Monoclinic VWGe2Si2 from first principles

VWGe2Si2 was built from TaWGe2Si2 (C2/m; itself made from WSi2 by substitution) by replacing Ta by V.

How was it computed?
We optimised the atoms and lattice with plane-wave r2SCAN, keeping the symmetry. For comparison we relaxed it with the hybrid HSE06.

Computing times, on virtual CPUs of a shared AMD EPYC server
Method | k-points | One run
r2SCAN | 13×13×7 | 91 s on 1 CPU
r2SCAN+D3(BJ)+SOC | 13×13×7 | 2.2 min on 2 CPUs
HSE06 | 11×11×6 | 52 s on 6 CPUs
HISS | 11×11×6 | 58 s on 6 CPUs
PBEsol+DMFT (w2dynamics) | 12×12×6 | not given
One run is the wall time to compute the 6-atom cell from scratch, at fixed geometry with those k-points, plus any analysis of its bands, orbitals and charges, which differs between methods. DMFT's k-points and times are for primitive cells, which can have fewer atoms, and one run covers its bands and all the iterations of its loop.

The plasma energy is the unscreened one, from the bands' slopes on the Fermi surface, which was sampled on a fine grid of its own, and not on the k-mesh. It is not the plasmon's energy, which is shifted by transitions between bands. Among metals that have been measured, Drude fits to optical data mostly come within 10% of such values for simple and noble metals. They are up to about 40% lower for transition metals and their compounds, and lower still for strongly correlated ones. The mean over directions is a root mean square. Spin-orbit coupling can matter with W: in tests on metals with 5d elements, it lowered the plasma energy by 5% typically and 17% at most. The resistivity is only the part that phonons cause in a perfect, ordered crystal, by the Boltzmann equation with harmonic phonons and no thermal expansion. In tests, half of 74 compounds measured 1.1 to 2 times r2SCAN's value, or 1.2 to 2.1 times PBEsol's, in part from their defects. A quarter measured more, carbides often several times as much, and a few about a third less than was computed. Spin-orbit coupling is left out, and can matter with W: in tests with Ta, W, Re, Ir and Pt, leaving it out put the resistivity 4 to 36% low. The mean over directions is the inverse of the mean conductivity, and is near a polycrystal's value. HSE06 tends to make a metal's bands too wide and its moments too large, so a GGA is often nearer to measurement.

Where are the atoms?
The crystal is monoclinic (C2/m). Its primitive cell in JSON:
{"lattice_angstrom": [[4.3072, -1.6139, 0.0242], [4.3072, 1.6139, 0.0242], [-2.4661, 0.0, 5.9569]], "species": ["Si", "Si", "Ge", "Ge", "V", "W"], "fractional": [[0.6627, 0.6627, 0.8414], [0.3373, 0.3373, 0.1586], [0.3366, 0.3366, 0.6794], [0.6634, 0.6634, 0.3206], [0.0, 0.0, 0.0], [0.0, 0.0, 0.5]]}

What does the calculation predict?
Formation energy (eV/atom): r2SCAN gives −0.145, HSE06 gives −0.209
Volume per atom (Å³): r2SCAN gives 13.83, HSE06 gives 13.72
Resistivity from phonons at 300 K (mean over directions), in μΩ cm: r2SCAN gives 17.1
Drude plasma energy (mean over directions), in eV: r2SCAN gives 3.79

It has no band gap in r2SCAN, and the states at the Fermi level are mainly V d and W d. It has none in HSE06 or HISS either. Dynamical mean-field theory (PBEsol+DMFT in w2dynamics; U = 4.9 eV and J = 0.64 eV on V d) describes the paramagnet at 600 K. Such results depend on U and J. The paramagnet is a Fermi liquid. It has a mass enhancement of 1.1 and no large unscreened d moment.

What is known of its stability?
At 0 K, r2SCAN finds no imaginary vibration in a supercell of 192 atoms.